Tetragonal Au2CuP from first principles

This crystal was derived from Au2CuBi (P4/mmm) by replacing Bi by P.

How was it computed?
The geometry is from r2SCAN (VASP, 500 eV cutoff) under symmetry constraints. Single-point runs followed with the hybrid HSE06 (VASP). Values from PBEsol (VASP) follow a separate relaxation.

Computing times, on virtual CPUs of a shared Intel Xeon server
Method | k-points | One run
r2SCAN (VASP) | 11×11×5 | not given
r2SCAN (GPAW) | 11×11×5 | 72 s on 6 CPUs
PBEsol (VASP) | 11×11×5 | not given
MS0 (VASP) | 11×11×5 | not given
HSE06 (VASP) | 12×12×6 | not given
RPA@r2SCAN (VASP) | n/a | not given
One run is the wall time to compute the 4-atom cell from scratch, at fixed geometry with those k-points, plus any analysis of its bands, orbitals and charges, which differs between methods. HSE06 (VASP) takes its exact exchange from every second k-point along each axis. The RPA's time for a cell covers about twenty starts of its program, on the primitive cell and several k-meshes, which count as one run.

The cell's proportions changed by 31% as it relaxed. A machine-learned potential finds that this structure, once disturbed, distorts and gains at least 121 meV per atom. The formation energy's elemental references include orthorhombic P. The Fermi velocity is from interpolated bands, which at times puts it 10 to 20% too low. HSE06 tends to make a metal's bands too wide and its moments too large, so a GGA is often nearer to measurement. The density of states is a broadened average over interpolated bands, and can be 20% or more from the value at the Fermi level itself.

Where are the atoms?
data_Au2CuP
_symmetry_space_group_name_H-M 'P4/mmm'
_symmetry_Int_Tables_number 123
_cell_length_a 3.352
_cell_length_b 3.352
_cell_length_c 5.558
_cell_angle_alpha 90
_cell_angle_beta 90
_cell_angle_gamma 90
loop_
_atom_site_label
_atom_site_fract_x
_atom_site_fract_y
_atom_site_fract_z
Cu1 0 0 0
Au1 0.5 0.5 0.2459
P1 0 0 0.5

What does the calculation predict?
Property | Method and value
Formation energy (eV/atom) | r2SCAN gives 0.257, PBEsol gives 0.168
Volume per atom (Å³) | r2SCAN gives 15.62, PBEsol gives 15.10
Density of states at E_F (states/eV per atom) | r2SCAN gives 0.41, HSE06 gives 0.34, PBEsol gives 0.40
Mean Fermi velocity (10⁵ m/s) | r2SCAN gives 7.0, HSE06 gives 8.7, PBEsol gives 7.2

It has no band gap in r2SCAN. It has none in HSE06 either.

What is known of its stability?
At 0 K, PBEsol finds no imaginary vibration at the zone centre, though the machine-learned potential PET-MAD-S 1.6 finds it unstable, with imaginary vibration in a supercell of 32 atoms (down to 165i cm⁻¹). In r2SCAN it is unstable against its elements. The RPA's numerical error is about 5 meV per atom in a crystal with a clear gap and 15 in one without, or at times three times that, so it doesn't resolve smaller differences. In RPA@r2SCAN (VASP), at the r2SCAN geometry, this crystal's formation energy from the elements is 0.250 eV/atom.